Relaxed structures: In4Au3SnBi

In In4Au3SnBi, one In atom in 16 (site 2 of 4) was replaced by Cd or Pb. All runs used one cell of 36 atoms, in which the atoms and the lattice relaxed.

In4Au3SnBi (P3m1), relaxed in r2SCAN:
{"group": "P3m1", "cell": {"a": 4.654, "c": 11.927}, "sites": [["Au", "1a", 0, 0, 0.3511], ["Au", "1b", "1/3", "2/3", 0.6692], ["Au", "1c", "2/3", "1/3", 0.9842], ["Bi", "1c", "2/3", "1/3", 0.2444], ["In", "1a", 0, 0, 0.0817], ["In", "1a", 0, 0, 0.5861], ["In", "1b", "1/3", "2/3", 0.43], ["In", "1c", "2/3", "1/3", 0.7443], ["Sn", "1b", "1/3", "2/3", 0.9089]]}

In4Au3SnBi (P3m1), relaxed in PBEsol:
{"group": "P3m1", "cell": {"a": 4.644, "c": 11.765}, "sites": [["Au", "1a", 0, 0, 0.6522], ["Au", "1b", "1/3", "2/3", 0.3311], ["Au", "1c", "2/3", "1/3", 0.0133], ["Bi", "1c", "2/3", "1/3", 0.7543], ["In", "1a", 0, 0, 0.4141], ["In", "1a", 0, 0, 0.9185], ["In", "1b", "1/3", "2/3", 0.5715], ["In", "1c", "2/3", "1/3", 0.2552], ["Sn", "1b", "1/3", "2/3", 0.0897]]}

In4Au3SnBi (P3m1), relaxed in HISS:
{"group": "P3m1", "cell": {"a": 4.642, "c": 11.842}, "sites": [["Au", "1a", 0, 0, 0.0148], ["Au", "1b", "1/3", "2/3", 0.6513], ["Au", "1c", "2/3", "1/3", 0.3301], ["Bi", "1a", 0, 0, 0.7546], ["In", "1a", 0, 0, 0.256], ["In", "1b", "1/3", "2/3", 0.4145], ["In", "1b", "1/3", "2/3", 0.9186], ["In", "1c", "2/3", "1/3", 0.5697], ["Sn", "1c", "2/3", "1/3", 0.0905]]}

In4Au3SnBi (P3m1), relaxed in HSE06:
{"group": "P3m1", "cell": {"a": 4.664, "c": 11.9}, "sites": [["Au", "1a", 0, 0, 0.0143], ["Au", "1b", "1/3", "2/3", 0.6515], ["Au", "1c", "2/3", "1/3", 0.3305], ["Bi", "1a", 0, 0, 0.7547], ["In", "1a", 0, 0, 0.2553], ["In", "1b", "1/3", "2/3", 0.4148], ["In", "1b", "1/3", "2/3", 0.9179], ["In", "1c", "2/3", "1/3", 0.5706], ["Sn", "1c", "2/3", "1/3", 0.0904]]}

Cd substituting for In (site 2 of 4) in In4Au3SnBi (P3m1), 1 in 16, relaxed in r2SCAN:
{"group": "P3m1", "cell": {"a": 9.313, "c": 11.874}, "sites": [["Au", "1a", 0, 0, 0.6713], ["Au", "1b", "1/3", "2/3", 0.3463], ["Au", "1c", "2/3", "1/3", 0.9789], ["Au", "3d", 0.0011, 0.5006, 0.6695], ["Au", "3d", 0.1667, 0.3335, 0.9875], ["Au", "3d", 0.3384, 0.1692, 0.3497], ["Bi", "1c", "2/3", "1/3", 0.2383], ["Bi", "3d", 0.1641, 0.3282, 0.2477], ["Cd", "1a", 0, 0, 0.431], ["In", "1b", "1/3", "2/3", 0.0848], ["In", "1b", "1/3", "2/3", 0.5839], ["In", "1c", "2/3", "1/3", 0.7393], ["In", "3d", 0.0006, 0.5003, 0.4299], ["In", "3d", 0.1669, 0.3338, 0.7453], ["In", "3d", 0.3296, 0.1648, 0.585], ["In", "3d", 0.3345, 0.1673, 0.0809], ["Sn", "1a", 0, 0, 0.9107], ["Sn", "3d", 0.0013, 0.5006, 0.9097]]}

Cd substituting for In (site 2 of 4) in In4Au3SnBi (P3m1), 1 in 16, relaxed in PBEsol:
{"group": "P3m1", "cell": {"a": 9.309, "c": 11.674}, "sites": [["Au", "1a", 0, 0, 0.6707], ["Au", "1b", "1/3", "2/3", 0.344], ["Au", "1c", "2/3", "1/3", 0.983], ["Au", "3d", 0.0003, 0.5002, 0.6691], ["Au", "3d", 0.1668, 0.3336, 0.9891], ["Au", "3d", 0.3374, 0.1687, 0.3461], ["Bi", "1c", "2/3", "1/3", 0.2424], ["Bi", "3d", 0.1644, 0.3288, 0.2492], ["Cd", "1a", 0, 0, 0.4284], ["In", "1b", "1/3", "2/3", 0.0836], ["In", "1b", "1/3", "2/3", 0.5851], ["In", "1c", "2/3", "1/3", 0.7402], ["In", "3d", 0.0004, 0.5002, 0.4279], ["In", "3d", 0.1668, 0.3336, 0.7449], ["In", "3d", 0.3294, 0.1647, 0.5851], ["In", "3d", 0.3339, 0.1669, 0.0804], ["Sn", "1a", 0, 0, 0.9123], ["Sn", "3d", 0.0008, 0.5004, 0.9117]]}

Cd substituting for In (site 2 of 4) in In4Au3SnBi (P3m1), 1 in 16, relaxed in HISS:
{"group": "P3m1", "cell": {"a": 9.294, "c": 11.789}, "sites": [["Au", "1a", 0, 0, 0.6715], ["Au", "1b", "1/3", "2/3", 0.3445], ["Au", "1c", "2/3", "1/3", 0.9812], ["Au", "3d", 0.0009, 0.5005, 0.6703], ["Au", "3d", 0.1667, 0.3334, 0.9885], ["Au", "3d", 0.339, 0.1695, 0.3467], ["Bi", "1c", "2/3", "1/3", 0.2397], ["Bi", "3d", 0.1644, 0.3288, 0.2485], ["Cd", "1a", 0, 0, 0.4303], ["In", "1b", "1/3", "2/3", 0.0838], ["In", "1b", "1/3", "2/3", 0.584], ["In", "1c", "2/3", "1/3", 0.7398], ["In", "3d", 0.0007, 0.5004, 0.4301], ["In", "3d", 0.1668, 0.3336, 0.7449], ["In", "3d", 0.3303, 0.1652, 0.5846], ["In", "3d", 0.3342, 0.1671, 0.0808], ["Sn", "1a", 0, 0, 0.911], ["Sn", "3d", 0.001, 0.5005, 0.9104]]}

Cd substituting for In (site 2 of 4) in In4Au3SnBi (P3m1), 1 in 16, relaxed in HSE06:
{"group": "P3m1", "cell": {"a": 9.338, "c": 11.844}, "sites": [["Au", "1a", 0, 0, 0.6712], ["Au", "1b", "1/3", "2/3", 0.3448], ["Au", "1c", "2/3", "1/3", 0.9814], ["Au", "3d", 0.0009, 0.5004, 0.6699], ["Au", "3d", 0.1667, 0.3333, 0.9888], ["Au", "3d", 0.3385, 0.1693, 0.3465], ["Bi", "1c", "2/3", "1/3", 0.2399], ["Bi", "3d", 0.1646, 0.3292, 0.2484], ["Cd", "1a", 0, 0, 0.4295], ["In", "1b", "1/3", "2/3", 0.0844], ["In", "1b", "1/3", "2/3", 0.5839], ["In", "1c", "2/3", "1/3", 0.7402], ["In", "3d", 0.0004, 0.5002, 0.4294], ["In", "3d", 0.1668, 0.3336, 0.7455], ["In", "3d", 0.3298, 0.1649, 0.5841], ["In", "3d", 0.3342, 0.1671, 0.0813], ["Sn", "1a", 0, 0, 0.9111], ["Sn", "3d", 0.0009, 0.5005, 0.9106]]}

Pb substituting for In (site 2 of 4) in In4Au3SnBi (P3m1), 1 in 16, relaxed in r2SCAN:
{"group": "P3m1", "cell": {"a": 9.333, "c": 11.963}, "sites": [["Au", "1a", 0, 0, 0.6765], ["Au", "1b", "1/3", "2/3", 0.3519], ["Au", "1c", "2/3", "1/3", 0.9806], ["Au", "3d", 0.001, 0.5005, 0.6694], ["Au", "3d", 0.168, 0.3361, 0.9853], ["Au", "3d", 0.3452, 0.1726, 0.3488], ["Bi", "1c", "2/3", "1/3", 0.2389], ["Bi", "3d", 0.1679, 0.3358, 0.2431], ["In", "1b", "1/3", "2/3", 0.0839], ["In", "1b", "1/3", "2/3", 0.5867], ["In", "1c", "2/3", "1/3", 0.7423], ["In", "3d", 0.0015, 0.5008, 0.4306], ["In", "3d", 0.1669, 0.3338, 0.7458], ["In", "3d", 0.3332, 0.1666, 0.0807], ["In", "3d", 0.335, 0.1675, 0.587], ["Pb", "1a", 0, 0, 0.4289], ["Sn", "1a", 0, 0, 0.9128], ["Sn", "3d", 0.5001, 0.0002, 0.9084]]}

Pb substituting for In (site 2 of 4) in In4Au3SnBi (P3m1), 1 in 16, relaxed in PBEsol:
{"group": "P3m1", "cell": {"a": 9.31, "c": 11.801}, "sites": [["Au", "1a", 0, 0, 0.6757], ["Au", "1b", "1/3", "2/3", 0.3491], ["Au", "1c", "2/3", "1/3", 0.984], ["Au", "3d", 0.0007, 0.5003, 0.6691], ["Au", "3d", 0.1678, 0.3356, 0.9877], ["Au", "3d", 0.3429, 0.1714, 0.3449], ["Bi", "1c", "2/3", "1/3", 0.241], ["Bi", "3d", 0.168, 0.336, 0.2447], ["In", "1b", "1/3", "2/3", 0.0827], ["In", "1b", "1/3", "2/3", 0.5868], ["In", "1c", "2/3", "1/3", 0.7434], ["In", "3d", 0.0008, 0.5004, 0.429], ["In", "3d", 0.1668, 0.3337, 0.7462], ["In", "3d", 0.333, 0.1665, 0.0806], ["In", "3d", 0.3352, 0.1676, 0.5866], ["Pb", "1a", 0, 0, 0.4278], ["Sn", "1a", 0, 0, 0.9137], ["Sn", "3d", 0.5001, 0.0003, 0.9099]]}

Pb substituting for In (site 2 of 4) in In4Au3SnBi (P3m1), 1 in 16, relaxed in HISS:
{"group": "P3m1", "cell": {"a": 9.315, "c": 11.863}, "sites": [["Au", "1a", 0, 0, 0.6769], ["Au", "1b", "1/3", "2/3", 0.3492], ["Au", "1c", "2/3", "1/3", 0.9822], ["Au", "3d", 0.0008, 0.5004, 0.6698], ["Au", "3d", 0.1681, 0.3362, 0.9866], ["Au", "3d", 0.3436, 0.1718, 0.3462], ["Bi", "1c", "2/3", "1/3", 0.2406], ["Bi", "3d", 0.1681, 0.3363, 0.2442], ["In", "1b", "1/3", "2/3", 0.0834], ["In", "1b", "1/3", "2/3", 0.5863], ["In", "1c", "2/3", "1/3", 0.7423], ["In", "3d", 0.0013, 0.5007, 0.4305], ["In", "3d", 0.167, 0.334, 0.7454], ["In", "3d", 0.3334, 0.1667, 0.0805], ["In", "3d", 0.3353, 0.1677, 0.5867], ["Pb", "1a", 0, 0, 0.4293], ["Sn", "1a", 0, 0, 0.9137], ["Sn", "3d", 0.5002, 0.0003, 0.9089]]}

Pb substituting for In (site 2 of 4) in In4Au3SnBi (P3m1), 1 in 16, relaxed in HSE06:
{"group": "P3m1", "cell": {"a": 9.358, "c": 11.926}, "sites": [["Au", "1a", 0, 0, 0.6765], ["Au", "1b", "1/3", "2/3", 0.3486], ["Au", "1c", "2/3", "1/3", 0.9829], ["Au", "3d", 0.0007, 0.5004, 0.6696], ["Au", "3d", 0.168, 0.336, 0.9871], ["Au", "3d", 0.3434, 0.1717, 0.3456], ["Bi", "1c", "2/3", "1/3", 0.2407], ["Bi", "3d", 0.168, 0.336, 0.2443], ["In", "1b", "1/3", "2/3", 0.0838], ["In", "1b", "1/3", "2/3", 0.5857], ["In", "1c", "2/3", "1/3", 0.743], ["In", "3d", 0.0012, 0.5006, 0.4297], ["In", "3d", 0.1669, 0.3339, 0.7462], ["In", "3d", 0.3332, 0.1666, 0.081], ["In", "3d", 0.3352, 0.1676, 0.5861], ["Pb", "1a", 0, 0, 0.4287], ["Sn", "1a", 0, 0, 0.9134], ["Sn", "3d", 0.5002, 0.0003, 0.9092]]}
